Relaxed structures: Sr2TeI2

Biaxial strain was applied to Sr2TeI2 in the (0001) plane. Positive strain is tensile. Indices refer to the conventional cell of the ordered crystal (P-3m1). The atoms and the rest of the lattice relaxed, so that the only stress is the imposed one.

Sr2TeI2 (P-3m1), relaxed in HSE06+D3 (VASP):
{"group": "P-3m1", "cell": {"a": 4.757, "c": 11.006}, "sites": [["I", "2d", "1/3", "2/3", 0.6628], ["Sr", "2d", "1/3", "2/3", 0.1748], ["Te", "1a", 0, 0, 0]]}

Sr2TeI2 (P-3m1), relaxed in LDA (GPAW):
{"group": "P-3m1", "cell": {"a": 4.637, "c": 10.476}, "sites": [["I", "2d", "1/3", "2/3", 0.6505], ["Sr", "2d", "1/3", "2/3", 0.1801], ["Te", "1a", 0, 0, 0]]}

Sr2TeI2 (P-3m1), relaxed in vdW-DF-cx (SIESTA):
{"group": "P-3m1", "cell": {"a": 4.708, "c": 10.735}, "sites": [["I", "2d", "1/3", "2/3", 0.3481], ["Sr", "2d", "1/3", "2/3", 0.8208], ["Te", "1a", 0, 0, 0]]}

Sr2TeI2 (P-3m1), -1% biaxial strain in the (0001) plane, relaxed in HSE06+D3 (VASP):
{"group": "P-3m1", "cell": {"a": 4.709, "c": 11.11}, "sites": [["I", "2d", "1/3", "2/3", 0.3379], ["Sr", "2d", "1/3", "2/3", 0.8255], ["Te", "1a", 0, 0, 0]]}

Sr2TeI2 (P-3m1), -1% biaxial strain in the (0001) plane, relaxed in rVV10 (our DFT code):
{"group": "P-3m1", "cell": {"a": 4.709, "c": 10.851}, "sites": [["I", "2d", "1/3", "2/3", 0.3507], ["Sr", "2d", "1/3", "2/3", 0.8195], ["Te", "1a", 0, 0, 0]]}

Sr2TeI2 (P-3m1), -1% biaxial strain in the (0001) plane, relaxed in r2SCAN+D3(BJ) (our DFT code):
{"group": "P-3m1", "cell": {"a": 4.691, "c": 10.95}, "sites": [["I", "2d", "1/3", "2/3", 0.3443], ["Sr", "2d", "1/3", "2/3", 0.8226], ["Te", "1a", 0, 0, 0]]}

Sr2TeI2 (P-3m1), -1% biaxial strain in the (0001) plane, relaxed in LDA (GPAW):
{"group": "P-3m1", "cell": {"a": 4.591, "c": 10.591}, "sites": [["I", "2d", "1/3", "2/3", 0.3501], ["Sr", "2d", "1/3", "2/3", 0.8202], ["Te", "1a", 0, 0, 0]]}

Sr2TeI2 (P-3m1), -1% biaxial strain in the (0001) plane, relaxed in r2SCAN+rVV10 (VASP):
{"group": "P-3m1", "cell": {"a": 4.696, "c": 10.932}, "sites": [["I", "2d", "1/3", "2/3", 0.3455], ["Sr", "2d", "1/3", "2/3", 0.822], ["Te", "1a", 0, 0, 0]]}

Sr2TeI2 (P-3m1), -1% biaxial strain in the (0001) plane, relaxed in vdW-DF-cx (SIESTA):
{"group": "P-3m1", "cell": {"a": 4.661, "c": 10.85}, "sites": [["I", "2d", "1/3", "2/3", 0.3486], ["Sr", "2d", "1/3", "2/3", 0.8211], ["Te", "1a", 0, 0, 0]]}

Sr2TeI2 (P-3m1), +1% biaxial strain in the (0001) plane, relaxed in HSE06+D3 (VASP):
{"group": "P-3m1", "cell": {"a": 4.804, "c": 10.903}, "sites": [["I", "2d", "1/3", "2/3", 0.6636], ["Sr", "2d", "1/3", "2/3", 0.175], ["Te", "1a", 0, 0, 0]]}

Sr2TeI2 (P-3m1), +1% biaxial strain in the (0001) plane, relaxed in rVV10 (our DFT code):
{"group": "P-3m1", "cell": {"a": 4.805, "c": 10.622}, "sites": [["I", "2d", "1/3", "2/3", 0.6503], ["Sr", "2d", "1/3", "2/3", 0.1812], ["Te", "1a", 0, 0, 0]]}

Sr2TeI2 (P-3m1), +1% biaxial strain in the (0001) plane, relaxed in r2SCAN+D3(BJ) (our DFT code):
{"group": "P-3m1", "cell": {"a": 4.786, "c": 10.734}, "sites": [["I", "2d", "1/3", "2/3", 0.3431], ["Sr", "2d", "1/3", "2/3", 0.8221], ["Te", "1a", 0, 0, 0]]}

Sr2TeI2 (P-3m1), +1% biaxial strain in the (0001) plane, relaxed in LDA (GPAW):
{"group": "P-3m1", "cell": {"a": 4.683, "c": 10.355}, "sites": [["I", "2d", "1/3", "2/3", 0.349], ["Sr", "2d", "1/3", "2/3", 0.8195], ["Te", "1a", 0, 0, 0]]}

Sr2TeI2 (P-3m1), +1% biaxial strain in the (0001) plane, relaxed in r2SCAN+rVV10 (VASP):
{"group": "P-3m1", "cell": {"a": 4.791, "c": 10.712}, "sites": [["I", "2d", "1/3", "2/3", 0.6556], ["Sr", "2d", "1/3", "2/3", 0.1786], ["Te", "1a", 0, 0, 0]]}

Sr2TeI2 (P-3m1), +1% biaxial strain in the (0001) plane, relaxed in vdW-DF-cx (SIESTA):
{"group": "P-3m1", "cell": {"a": 4.755, "c": 10.616}, "sites": [["I", "2d", "1/3", "2/3", 0.6522], ["Sr", "2d", "1/3", "2/3", 0.1796], ["Te", "1a", 0, 0, 0]]}

Sr2TeI2 (P-3m1), +2% biaxial strain in the (0001) plane, relaxed in HSE06+D3 (VASP):
{"group": "P-3m1", "cell": {"a": 4.852, "c": 10.788}, "sites": [["I", "2d", "1/3", "2/3", 0.6641], ["Sr", "2d", "1/3", "2/3", 0.1754], ["Te", "1a", 0, 0, 0]]}

Sr2TeI2 (P-3m1), +2% biaxial strain in the (0001) plane, relaxed in rVV10 (our DFT code):
{"group": "P-3m1", "cell": {"a": 4.852, "c": 10.497}, "sites": [["I", "2d", "1/3", "2/3", 0.6506], ["Sr", "2d", "1/3", "2/3", 0.1818], ["Te", "1a", 0, 0, 0]]}

Sr2TeI2 (P-3m1), +2% biaxial strain in the (0001) plane, relaxed in r2SCAN+D3(BJ) (our DFT code):
{"group": "P-3m1", "cell": {"a": 4.833, "c": 10.619}, "sites": [["I", "2d", "1/3", "2/3", 0.6574], ["Sr", "2d", "1/3", "2/3", 0.1784], ["Te", "1a", 0, 0, 0]]}

Sr2TeI2 (P-3m1), +2% biaxial strain in the (0001) plane, relaxed in LDA (GPAW):
{"group": "P-3m1", "cell": {"a": 4.73, "c": 10.228}, "sites": [["I", "2d", "1/3", "2/3", 0.6513], ["Sr", "2d", "1/3", "2/3", 0.181], ["Te", "1a", 0, 0, 0]]}

Sr2TeI2 (P-3m1), +2% biaxial strain in the (0001) plane, relaxed in r2SCAN+rVV10 (VASP):
{"group": "P-3m1", "cell": {"a": 4.838, "c": 10.594}, "sites": [["I", "2d", "1/3", "2/3", 0.656], ["Sr", "2d", "1/3", "2/3", 0.1791], ["Te", "1a", 0, 0, 0]]}

Sr2TeI2 (P-3m1), +2% biaxial strain in the (0001) plane, relaxed in vdW-DF-cx (SIESTA):
{"group": "P-3m1", "cell": {"a": 4.802, "c": 10.49}, "sites": [["I", "2d", "1/3", "2/3", 0.3476], ["Sr", "2d", "1/3", "2/3", 0.8198], ["Te", "1a", 0, 0, 0]]}

Sr2TeI2 (P-3m1), +2% biaxial strain in the (0001) plane, other dimensions held, relaxed in HSE06+D3 (VASP):
{"group": "P-3m1", "cell": {"a": 4.852, "c": 11.007}, "sites": [["I", "2d", "1/3", "2/3", 0.6689], ["Sr", "2d", "1/3", "2/3", 0.1727], ["Te", "1a", 0, 0, 0]]}

Sr2TeI2 (P-3m1), +2% biaxial strain in the (0001) plane, other dimensions held, relaxed in rVV10 (our DFT code):
{"group": "P-3m1", "cell": {"a": 4.852, "c": 10.738}, "sites": [["I", "2d", "1/3", "2/3", 0.6547], ["Sr", "2d", "1/3", "2/3", 0.1794], ["Te", "1a", 0, 0, 0]]}

Sr2TeI2 (P-3m1), +2% biaxial strain in the (0001) plane, other dimensions held, relaxed in r2SCAN+D3(BJ) (our DFT code):
{"group": "P-3m1", "cell": {"a": 4.833, "c": 10.844}, "sites": [["I", "2d", "1/3", "2/3", 0.662], ["Sr", "2d", "1/3", "2/3", 0.1758], ["Te", "1a", 0, 0, 0]]}

Sr2TeI2 (P-3m1), +2% biaxial strain in the (0001) plane, other dimensions held, relaxed in LDA (GPAW):
{"group": "P-3m1", "cell": {"a": 4.73, "c": 10.479}, "sites": [["I", "2d", "1/3", "2/3", 0.6565], ["Sr", "2d", "1/3", "2/3", 0.1781], ["Te", "1a", 0, 0, 0]]}

Sr2TeI2 (P-3m1), +2% biaxial strain in the (0001) plane, other dimensions held, relaxed in r2SCAN+rVV10 (VASP):
{"group": "P-3m1", "cell": {"a": 4.838, "c": 10.825}, "sites": [["I", "2d", "1/3", "2/3", 0.6606], ["Sr", "2d", "1/3", "2/3", 0.1764], ["Te", "1a", 0, 0, 0]]}

Sr2TeI2 (P-3m1), +2% biaxial strain in the (0001) plane, other dimensions held, relaxed in vdW-DF-cx (SIESTA):
{"group": "P-3m1", "cell": {"a": 4.802, "c": 10.736}, "sites": [["I", "2d", "1/3", "2/3", 0.3425], ["Sr", "2d", "1/3", "2/3", 0.8228], ["Te", "1a", 0, 0, 0]]}
